Relaxed structures: V2W5C2N5

The amount of Mo in V2W5C2N5 was varied, by putting it in place of one W atom (site 4 of 5) in cells of 42 and 14 atoms. In each cell the atoms and the lattice relaxed.

V2W5C2N5 (P3m1), relaxed in r2SCAN+SOC:
{"group": "P3m1", "cell": {"a": 2.85, "c": 19.535}, "sites": [["C", "1a", 0, 0, 0.29], ["C", "1a", 0, 0, 0.5716], ["N", "1a", 0, 0, 0.1449], ["N", "1a", 0, 0, 0.4332], ["N", "1a", 0, 0, 0.7152], ["N", "1a", 0, 0, 0.8502], ["N", "1a", 0, 0, 0.9942], ["V", "1b", "1/3", "2/3", 0.5036], ["V", "1b", "1/3", "2/3", 0.7827], ["W", "1b", "1/3", "2/3", 0.0697], ["W", "1b", "1/3", "2/3", 0.2178], ["W", "1b", "1/3", "2/3", 0.3626], ["W", "1b", "1/3", "2/3", 0.6425], ["W", "1b", "1/3", "2/3", 0.9219]]}

V2W5C2N5 (P3m1), relaxed in HSE12s:
{"group": "P3m1", "cell": {"a": 2.828, "c": 19.366}, "sites": [["C", "1a", 0, 0, 0.2902], ["C", "1a", 0, 0, 0.5714], ["N", "1a", 0, 0, 0.1451], ["N", "1a", 0, 0, 0.4334], ["N", "1a", 0, 0, 0.7157], ["N", "1a", 0, 0, 0.8497], ["N", "1a", 0, 0, 0.9933], ["V", "1b", "1/3", "2/3", 0.5041], ["V", "1b", "1/3", "2/3", 0.7827], ["W", "1b", "1/3", "2/3", 0.0694], ["W", "1b", "1/3", "2/3", 0.2177], ["W", "1b", "1/3", "2/3", 0.3631], ["W", "1b", "1/3", "2/3", 0.6428], ["W", "1b", "1/3", "2/3", 0.9214]]}

Mo substituting for W (site 4 of 5) in V2W5C2N5 (P3m1), 6.67% Mo, relaxed in r2SCAN:
{"group": "P31m", "cell": {"a": 4.935, "c": 19.538}, "sites": [["C", "3c", 0, 0.6654, 0.5716], ["C", "3c", 0, 0.6667, 0.29], ["Mo", "1a", 0, 0, 0.6428], ["N", "3c", 0, 0.664, 0.7154], ["N", "3c", 0, 0.6666, 0.1447], ["N", "3c", 0, 0.6667, 0.9941], ["N", "3c", 0, 0.6668, 0.4333], ["N", "3c", 0, 0.6668, 0.8502], ["V", "1a", 0, 0, 0.5038], ["V", "1a", 0, 0, 0.7824], ["V", "2b", "1/3", "2/3", 0.5036], ["V", "2b", "1/3", "2/3", 0.7826], ["W", "1a", 0, 0, 0.0696], ["W", "1a", 0, 0, 0.2178], ["W", "1a", 0, 0, 0.3627], ["W", "1a", 0, 0, 0.9218], ["W", "2b", "1/3", "2/3", 0.0696], ["W", "2b", "1/3", "2/3", 0.2178], ["W", "2b", "1/3", "2/3", 0.3626], ["W", "2b", "1/3", "2/3", 0.6425], ["W", "2b", "1/3", "2/3", 0.9218]]}

Mo substituting for W (site 4 of 5) in V2W5C2N5 (P3m1), 6.67% Mo, relaxed in PBEsol:
{"group": "P31m", "cell": {"a": 4.912, "c": 19.45}, "sites": [["C", "3c", 0, 0.6659, 0.5715], ["C", "3c", 0, 0.6667, 0.2902], ["Mo", "1a", 0, 0, 0.6429], ["N", "3c", 0, 0.6645, 0.7154], ["N", "3c", 0, 0.6667, 0.1447], ["N", "3c", 0, 0.6667, 0.9941], ["N", "3c", 0, 0.6668, 0.4341], ["N", "3c", 0, 0.6669, 0.8496], ["V", "1a", 0, 0, 0.5035], ["V", "1a", 0, 0, 0.7824], ["V", "2b", "1/3", "2/3", 0.5034], ["V", "2b", "1/3", "2/3", 0.7826], ["W", "1a", 0, 0, 0.0695], ["W", "1a", 0, 0, 0.2176], ["W", "1a", 0, 0, 0.3629], ["W", "1a", 0, 0, 0.9217], ["W", "2b", "1/3", "2/3", 0.0695], ["W", "2b", "1/3", "2/3", 0.2175], ["W", "2b", "1/3", "2/3", 0.3629], ["W", "2b", "1/3", "2/3", 0.6426], ["W", "2b", "1/3", "2/3", 0.9217]]}

Mo substituting for W (site 4 of 5) in V2W5C2N5 (P3m1), 6.67% Mo, relaxed in r2SCAN+SOC:
{"group": "P31m", "cell": {"a": 4.936, "c": 19.528}, "sites": [["C", "3c", 0, 0.6654, 0.5716], ["C", "3c", 0, 0.6667, 0.29], ["Mo", "1a", 0, 0, 0.6428], ["N", "3c", 0, 0.664, 0.7154], ["N", "3c", 0, 0.6667, 0.1447], ["N", "3c", 0, 0.6667, 0.9942], ["N", "3c", 0, 0.6668, 0.4332], ["N", "3c", 0, 0.6668, 0.8503], ["V", "1a", 0, 0, 0.5038], ["V", "1a", 0, 0, 0.7824], ["V", "2b", "1/3", "2/3", 0.5036], ["V", "2b", "1/3", "2/3", 0.7826], ["W", "1a", 0, 0, 0.0696], ["W", "1a", 0, 0, 0.2178], ["W", "1a", 0, 0, 0.3626], ["W", "1a", 0, 0, 0.9218], ["W", "2b", "1/3", "2/3", 0.0696], ["W", "2b", "1/3", "2/3", 0.2178], ["W", "2b", "1/3", "2/3", 0.3626], ["W", "2b", "1/3", "2/3", 0.6425], ["W", "2b", "1/3", "2/3", 0.9218]]}

Mo substituting for W (site 4 of 5) in V2W5C2N5 (P3m1), 6.67% Mo, relaxed in HSE06:
{"group": "P31m", "cell": {"a": 4.908, "c": 19.427}, "sites": [["C", "3c", 0, 0.6659, 0.5715], ["C", "3c", 0, 0.6667, 0.2903], ["Mo", "1a", 0, 0, 0.643], ["N", "3c", 0, 0.6645, 0.7156], ["N", "3c", 0, 0.6666, 0.145], ["N", "3c", 0, 0.6667, 0.9934], ["N", "3c", 0, 0.6668, 0.4336], ["N", "3c", 0, 0.6668, 0.8496], ["V", "1a", 0, 0, 0.5042], ["V", "1a", 0, 0, 0.7823], ["V", "2b", "1/3", "2/3", 0.504], ["V", "2b", "1/3", "2/3", 0.7825], ["W", "1a", 0, 0, 0.0694], ["W", "1a", 0, 0, 0.2178], ["W", "1a", 0, 0, 0.3631], ["W", "1a", 0, 0, 0.9215], ["W", "2b", "1/3", "2/3", 0.0694], ["W", "2b", "1/3", "2/3", 0.2178], ["W", "2b", "1/3", "2/3", 0.3631], ["W", "2b", "1/3", "2/3", 0.6427], ["W", "2b", "1/3", "2/3", 0.9215]]}

Mo substituting for W (site 4 of 5) in V2W5C2N5 (P3m1), 6.67% Mo, relaxed in HSE12s:
{"group": "P31m", "cell": {"a": 4.896, "c": 19.359}, "sites": [["C", "3c", 0, 0.6659, 0.5715], ["C", "3c", 0, 0.6667, 0.2903], ["Mo", "1a", 0, 0, 0.6431], ["N", "3c", 0, 0.6645, 0.7158], ["N", "3c", 0, 0.6666, 0.145], ["N", "3c", 0, 0.6668, 0.4335], ["N", "3c", 0, 0.6668, 0.9932], ["N", "3c", 0, 0.6668, 0.8495], ["V", "1a", 0, 0, 0.5045], ["V", "1a", 0, 0, 0.7822], ["V", "2b", "1/3", "2/3", 0.5042], ["V", "2b", "1/3", "2/3", 0.7825], ["W", "1a", 0, 0, 0.0692], ["W", "1a", 0, 0, 0.2177], ["W", "1a", 0, 0, 0.3632], ["W", "1a", 0, 0, 0.9213], ["W", "2b", "1/3", "2/3", 0.0693], ["W", "2b", "1/3", "2/3", 0.2177], ["W", "2b", "1/3", "2/3", 0.3632], ["W", "2b", "1/3", "2/3", 0.6428], ["W", "2b", "1/3", "2/3", 0.9214]]}

Mo substituting for W (site 4 of 5) in V2W5C2N5 (P3m1), 20% Mo, relaxed in r2SCAN:
14
Lattice="2.8494 0 0 -1.4247 2.4677 0 0 0 19.517" pbc="T T T"
W 0 1.645 1.357
N 0 0 2.819
W 0 1.645 4.248
C 0 0 5.657
W 0 1.645 7.077
N 0 0 8.455
V 0 1.645 9.835
C 0 0 11.158
Mo 0 1.645 12.545
N 0 0 13.973
V 0 1.645 15.266
N 0 0 16.597
W 0 1.645 17.988
N 0 0 19.404

Mo substituting for W (site 4 of 5) in V2W5C2N5 (P3m1), 20% Mo, relaxed in PBEsol:
14
Lattice="2.8351 0 0 -1.4176 2.4553 0 0 0 19.4277" pbc="T T T"
W 0 1.637 1.349
N 0 0 2.805
W 0 1.637 4.225
C 0 0 5.636
W 0 1.637 7.051
N 0 0 8.434
V 0 1.637 9.786
C 0 0 11.107
Mo 0 1.637 12.49
N 0 0 13.906
V 0 1.637 15.196
N 0 0 16.506
W 0 1.637 17.903
N 0 0 19.314

Mo substituting for W (site 4 of 5) in V2W5C2N5 (P3m1), 20% Mo, relaxed in r2SCAN+SOC:
14
Lattice="2.8487 0 0 -1.4243 2.467 0 0 0 19.5221" pbc="T T T"
W 0 1.645 1.358
N 0 0 2.825
W 0 1.645 4.252
C 0 0 5.662
W 0 1.645 7.08
N 0 0 8.459
V 0 1.645 9.837
C 0 0 11.16
Mo 0 1.645 12.547
N 0 0 13.976
V 0 1.645 15.268
N 0 0 16.597
W 0 1.645 17.991
N 0 0 19.404

Mo substituting for W (site 4 of 5) in V2W5C2N5 (P3m1), 20% Mo, relaxed in HSE06:
14
Lattice="2.8326 0 0 -1.4163 2.4531 0 0 0 19.4068" pbc="T T T"
W 0 1.635 1.346
N 0 0 2.812
W 0 1.635 4.225
C 0 0 5.633
W 0 1.635 7.048
N 0 0 8.417
V 0 1.635 9.787
C 0 0 11.098
Mo 0 1.635 12.476
N 0 0 13.893
V 0 1.635 15.174
N 0 0 16.486
W 0 1.635 17.878
N 0 0 19.279

Mo substituting for W (site 4 of 5) in V2W5C2N5 (P3m1), 20% Mo, relaxed in HSE12s:
14
Lattice="2.8251 0 0 -1.4126 2.4466 0 0 0 19.3431" pbc="T T T"
W 0 1.631 1.339
N 0 0 2.804
W 0 1.631 4.212
C 0 0 5.616
W 0 1.631 7.029
N 0 0 8.39
V 0 1.631 9.761
C 0 0 11.061
Mo 0 1.631 12.438
N 0 0 13.849
V 0 1.631 15.123
N 0 0 16.429
W 0 1.631 17.814
N 0 0 19.208
